Computed properties of YCu2Zn3 (P6/mmm)

YCu2Zn3 was built from YNi2Zn3 (P6/mmm) by replacing Ni by Cu.

Method
r2SCAN: meta-GGA DFT, gave the structure
HSE06: hybrid DFT, relaxed for itself

Computing times, on virtual CPUs of a shared AMD EPYC server
Method | k-points | One run
r2SCAN | 9×9×9 | 37 s on 1 CPU
r2SCAN+rVV10 | 9×9×9 | 29 s on 1 CPU
HISS | 7×7×7 | 47 s on 4 CPUs
HSE06 | 7×7×7 | 47 s on 4 CPUs
One run is the wall time to compute the 6-atom cell from scratch, at fixed geometry with those k-points, plus any analysis of its bands, orbitals and charges, which differs between methods.

The plasma energy is the unscreened one, from the bands' slopes on the Fermi surface, which was sampled on a fine grid of its own, and not on the k-mesh. It is not the plasmon's energy, which is shifted by transitions between bands. Among metals that have been measured, Drude fits to optical data mostly come within 10% of such values for simple and noble metals. They are up to about 40% lower for transition metals and their compounds, and lower still for strongly correlated ones. The mean over directions is a root mean square. The resistivity is only the part that phonons cause in a perfect, ordered crystal, by the Boltzmann equation with harmonic phonons and no thermal expansion. In tests, half of 74 compounds measured 1.1 to 2 times r2SCAN's value, or 1.2 to 2.1 times PBEsol's, in part from their defects. A quarter measured more, carbides often several times as much, and a few about a third less than was computed. The mean over directions is the inverse of the mean conductivity, and is near a polycrystal's value. HSE06 tends to make a metal's bands too wide and its moments too large, so a GGA is often nearer to measurement.

Structure
{"space_group": "P6/mmm (No. 191)", "abc_angstrom": [5.125, 5.125, 4.126], "angles": [90, 90, 120], "sites": [["Cu", "2c", 0.3333, 0.6667, 0], ["Zn", "3g", 0, 0.5, 0.5], ["Y", "1a", 0, 0, 0]]}

Stability
At 0 K, r2SCAN finds no imaginary vibration in a supercell of 72 atoms.

Properties
Method | Formation energy (eV/atom) | Volume per atom (Å³) | Resistivity from phonons at 300 K (mean over directions), in μΩ cm | Drude plasma energy (mean over directions), in eV
r2SCAN | −0.344 | 15.64 | 14.5 | 5.71
HSE06 | −0.325 | 16.23 | n/a | n/a

It has no band gap in r2SCAN. It has none in HISS or HSE06 either.